Relaxed structures: IrNi4

Superlattices of IrNi4 and IrCo4 were built with (001) interfaces. Each has n planes of Ni and then n of Co, and n was varied. Each stands free: its atoms and lattice relaxed, so the two kinds of layer share one in-plane lattice. The two pure crystals are given unstrained, in the same structure.

IrCo4 (I4/m), spin-polarized, relaxed in PBEsol (VASP):
{"group": "I4/m", "cell": {"a": 5.59, "c": 3.527}, "sites": [["Co", "8h", 0.099, 0.6959, 0.5], ["Ir", "2a", 0, 0, 0]]}
